Relaxed structures: ScB2N3

Films of ScB2N3 were cut with (100) or (110) faces. Each has the bulk's composition, and bare surfaces. Indices refer to the conventional cell of the ordered crystal (C2/m). The in-plane lattice was held at the bulk's, and all atoms relaxed.

The (100) surface of ScB2N3 (C2/m), 10.9 Å film, relaxed in PBE (VASP):
24
Lattice="7.7165 0 0 0 2.6083 0 0 0 22.3239" pbc="T T F"
B 3.234 0 6.676
N 3.98 1.304 6.686
N 1.773 0 6.824
B 1.063 1.304 7.032
Sc 5.617 0 7.5
N 7.434 1.304 7.574
N 5.649 1.304 9.291
Sc 7.392 0 9.541
B 4.286 1.304 9.737
N 3.569 0 9.887
B 2.155 0 10.185
N 1.414 1.304 10.308
N 6.901 0 12.016
B 6.16 1.304 12.139
N 4.746 1.304 12.437
B 4.029 0 12.587
Sc 0.923 1.304 12.783
N 2.666 0 13.033
N 0.881 0 14.75
Sc 2.698 1.304 14.824
B 7.252 0 15.292
N 6.542 1.304 15.5
N 4.335 0 15.637
B 5.081 1.304 15.648

The (110) surface of ScB2N3 (C2/m), 7.6 Å film, relaxed in PBE (VASP):
36
Lattice="6.2444 -0.0012 0 -2.8213 6.9168 0 0 0 20.2789" pbc="T T F"
N 0.515 2.446 6.454
Sc -1.14 4.055 6.69
N 3.526 0.157 6.768
B 3.89 1.337 7.201
N 3.473 5.091 7.218
B 0.517 1.401 7.264
Sc 1.877 3.68 7.547
N 0.203 4.938 7.928
N 4.116 2.405 8.031
B 0.574 6.355 8.038
N 0.559 0.499 8.345
B 3.712 5.931 8.367
N 3.681 0.169 9.36
B 4.013 1.611 9.361
N 1.24 2.692 9.379
B 0.943 1.289 9.583
Sc -0.611 3.919 9.633
N 3.762 5.336 9.731
N 4.272 2.388 10.548
Sc 2.401 3.806 10.646
B 0.847 6.436 10.696
N 0.93 0.639 10.919
N 0.55 5.033 10.9
B -2.224 6.114 10.918
N 4.052 0.309 11.934
B 4.322 1.793 11.912
B 1.216 1.37 12.241
N 3.918 5.319 12.248
N 1.587 2.787 12.351
Sc -0.087 4.045 12.731
B 1.272 6.325 13.015
N 4.561 2.633 13.061
B -2.1 6.388 13.078
N 1.085 0.651 13.511
Sc 2.93 3.67 13.589
N 1.275 5.279 13.825
